Relaxed structures: YAl3O6

A uniaxial stress strained YAl3O6 along [0001]. Positive strain is tensile. Indices refer to the conventional cell of the ordered crystal (R3). The atoms and the rest of the lattice relaxed, so that the only stress is the imposed one.

YAl3O6 (R3), +0.8% uniaxial strain along [0001], relaxed in r2SCAN (VASP):
{"group": "R3", "cell": {"a": 5.012, "c": 13.285}, "sites": [["Al", "3a", 0, 0, 0.154], ["Al", "3a", 0, 0, 0.6449], ["Al", "3a", 0, 0, 0.8492], ["O", "9b", 0.0047, 0.3571, 0.908], ["O", "9b", 0.0202, 0.5906, 0.4156], ["Y", "3a", 0, 0, 0.381]]}

YAl3O6 (R3), +0.8% uniaxial strain along [0001], relaxed in PBEsol (VASP):
{"group": "R3", "cell": {"a": 5.018, "c": 13.286}, "sites": [["Al", "3a", 0, 0, 0.1539], ["Al", "3a", 0, 0, 0.6449], ["Al", "3a", 0, 0, 0.8497], ["O", "9b", 0.0063, 0.358, 0.9084], ["O", "9b", 0.0204, 0.5925, 0.4153], ["Y", "3a", 0, 0, 0.3803]]}

YAl3O6 (R3), +1.6% uniaxial strain along [0001], relaxed in r2SCAN (VASP):
{"group": "R3", "cell": {"a": 5.006, "c": 13.391}, "sites": [["Al", "3a", 0, 0, 0.1512], ["Al", "3a", 0, 0, 0.3552], ["Al", "3a", 0, 0, 0.8457], ["O", "9b", 0.0233, 0.3383, 0.4251], ["O", "9b", 0.0961, 0.7428, 0.9175], ["Y", "3a", 0, 0, 0.6202]]}

YAl3O6 (R3), +1.6% uniaxial strain along [0001], relaxed in PBEsol (VASP):
{"group": "R3", "cell": {"a": 5.011, "c": 13.391}, "sites": [["Al", "3a", 0, 0, 0.1542], ["Al", "3a", 0, 0, 0.6448], ["Al", "3a", 0, 0, 0.8493], ["O", "9b", 0.0065, 0.3575, 0.9086], ["O", "9b", 0.0202, 0.5925, 0.4156], ["Y", "3a", 0, 0, 0.3791]]}

YAl3O6 (R3), +2.4% uniaxial strain along [0001], relaxed in r2SCAN (VASP):
{"group": "R3", "cell": {"a": 4.999, "c": 13.496}, "sites": [["Al", "3a", 0, 0, 0.1516], ["Al", "3a", 0, 0, 0.3553], ["Al", "3a", 0, 0, 0.8455], ["O", "9b", 0.0229, 0.3385, 0.4249], ["O", "9b", 0.0958, 0.7427, 0.9172], ["Y", "3a", 0, 0, 0.6214]]}

YAl3O6 (R3), +2.4% uniaxial strain along [0001], relaxed in PBEsol (VASP):
{"group": "R3", "cell": {"a": 5.004, "c": 13.497}, "sites": [["Al", "3a", 0, 0, 0.1511], ["Al", "3a", 0, 0, 0.3553], ["Al", "3a", 0, 0, 0.8456], ["O", "9b", 0.0238, 0.3401, 0.4246], ["O", "9b", 0.0941, 0.7407, 0.9174], ["Y", "3a", 0, 0, 0.6221]]}

YAl3O6 (R3), +2.4% uniaxial strain along [0001], other dimensions held, relaxed in r2SCAN (VASP):
{"group": "R3", "cell": {"a": 5.019, "c": 13.496}, "sites": [["Al", "3a", 0, 0, 0.1516], ["Al", "3a", 0, 0, 0.3554], ["Al", "3a", 0, 0, 0.8458], ["O", "9b", 0.023, 0.3385, 0.4249], ["O", "9b", 0.0952, 0.7417, 0.917], ["Y", "3a", 0, 0, 0.6215]]}

YAl3O6 (R3), +2.4% uniaxial strain along [0001], other dimensions held, relaxed in PBEsol (VASP):
{"group": "R3", "cell": {"a": 5.025, "c": 13.497}, "sites": [["Al", "3a", 0, 0, 0.1541], ["Al", "3a", 0, 0, 0.6446], ["Al", "3a", 0, 0, 0.8488], ["O", "9b", 0.0068, 0.3572, 0.9088], ["O", "9b", 0.0205, 0.5937, 0.4161], ["Y", "3a", 0, 0, 0.3779]]}
